Relaxed structures: SiGe

One point defect at a time was put into SiGe: Ge vacancy (site 1 of 3); Ge vacancy (site 2 of 3). The perfect cell has 36 atoms. Its lattice was held, and the atoms relaxed.

A neutral Ge vacancy (site 1 of 3) in SiGe (P-6m2), 36-atom cell, spin-polarized, relaxed in r2SCAN (VASP):
{"group": "P31m", "cell": {"a": 6.762, "c": 19.363}, "sites": [["Ge", "1a", 0, 0, 0.2176], ["Ge", "1a", 0, 0, 0.7691], ["Ge", "1a", 0, 0, 0.8963], ["Ge", "2b", "1/3", "2/3", 0.1035], ["Ge", "2b", "1/3", "2/3", 0.2306], ["Ge", "2b", "1/3", "2/3", 0.7717], ["Ge", "2b", "1/3", "2/3", 0.9009], ["Ge", "3c", 0, 0.331, 0.3946], ["Ge", "3c", 0, 0.3347, 0.6032], ["Si", "1a", 0, 0, 0.4388], ["Si", "1a", 0, 0, 0.5613], ["Si", "2b", "1/3", "2/3", 0.4368], ["Si", "2b", "1/3", "2/3", 0.5597], ["Si", "3c", 0, 0.309, 0.0646], ["Si", "3c", 0, 0.3258, 0.2689], ["Si", "3c", 0, 0.329, 0.9426], ["Si", "3c", 0, 0.3348, 0.7287]]}

A neutral Ge vacancy (site 1 of 3) in SiGe (P-6m2), 36-atom cell, spin-polarized, relaxed in PBEsol (GPAW) (doubtful):
{"group": "P31m", "cell": {"a": 6.779, "c": 19.384}, "sites": [["Ge", "1a", 0, 0, 0.2134], ["Ge", "1a", 0, 0, 0.7685], ["Ge", "1a", 0, 0, 0.8955], ["Ge", "2b", "1/3", "2/3", 0.0981], ["Ge", "2b", "1/3", "2/3", 0.2261], ["Ge", "2b", "1/3", "2/3", 0.7751], ["Ge", "2b", "1/3", "2/3", 0.9055], ["Ge", "3c", 0, 0.3296, 0.3922], ["Ge", "3c", 0, 0.3359, 0.6033], ["Si", "1a", 0, 0, 0.4383], ["Si", "1a", 0, 0, 0.5613], ["Si", "2b", "1/3", "2/3", 0.435], ["Si", "2b", "1/3", "2/3", 0.5585], ["Si", "3c", 0, 0.2733, 0.07], ["Si", "3c", 0, 0.3233, 0.9467], ["Si", "3c", 0, 0.3274, 0.2659], ["Si", "3c", 0, 0.337, 0.7296]]}

A neutral Ge vacancy (site 2 of 3) in SiGe (P-6m2), 36-atom cell, spin-polarized, relaxed in r2SCAN (VASP):
{"group": "P31m", "cell": {"a": 6.762, "c": 19.363}, "sites": [["Ge", "1a", 0, 0, 0.1089], ["Ge", "1a", 0, 0, 0.7695], ["Ge", "1a", 0, 0, 0.8976], ["Ge", "2b", "1/3", "2/3", 0.1065], ["Ge", "2b", "1/3", "2/3", 0.2341], ["Ge", "2b", "1/3", "2/3", 0.7711], ["Ge", "2b", "1/3", "2/3", 0.8996], ["Ge", "3c", 0, 0.3266, 0.392], ["Ge", "3c", 0, 0.3358, 0.6023], ["Si", "1a", 0, 0, 0.4402], ["Si", "1a", 0, 0, 0.5618], ["Si", "2b", "1/3", "2/3", 0.4337], ["Si", "2b", "1/3", "2/3", 0.5575], ["Si", "3c", 0, 0.2868, 0.2665], ["Si", "3c", 0, 0.3312, 0.9418], ["Si", "3c", 0, 0.3329, 0.065], ["Si", "3c", 0, 0.3348, 0.7279]]}

A neutral Ge vacancy (site 2 of 3) in SiGe (P-6m2), 36-atom cell, spin-polarized, relaxed in PBEsol (GPAW):
{"group": "P31m", "cell": {"a": 6.779, "c": 19.384}, "sites": [["Ge", "1a", 0, 0, 0.121], ["Ge", "1a", 0, 0, 0.7689], ["Ge", "1a", 0, 0, 0.8975], ["Ge", "2b", "1/3", "2/3", 0.1075], ["Ge", "2b", "1/3", "2/3", 0.2358], ["Ge", "2b", "1/3", "2/3", 0.7718], ["Ge", "2b", "1/3", "2/3", 0.9011], ["Ge", "3c", 0, 0.3242, 0.3892], ["Ge", "3c", 0, 0.3371, 0.6015], ["Si", "1a", 0, 0, 0.4401], ["Si", "1a", 0, 0, 0.5617], ["Si", "2b", "1/3", "2/3", 0.4312], ["Si", "2b", "1/3", "2/3", 0.5553], ["Si", "3c", 0, 0.266, 0.2628], ["Si", "3c", 0, 0.327, 0.0669], ["Si", "3c", 0, 0.3296, 0.9436], ["Si", "3c", 0, 0.3357, 0.7277]]}
